Relaxed structures: La3Cu3Bi4

In La3Cu3Bi4, every Cu atom was replaced by Li or Ag. Each began in the structure of La3Cu3Bi4, and the atoms and the lattice relaxed within its symmetry.

La3Cu3Bi4 (I-43d), relaxed in PBEsol (VASP):
{"group": "I-43d", "cell": {"a": 9.943}, "sites": [["Bi", "16c", 0.0818, 0.4182, 0.5818], ["Cu", "12a", 0, 0.25, 0.375], ["La", "12b", 0, 0.25, 0.875]]}
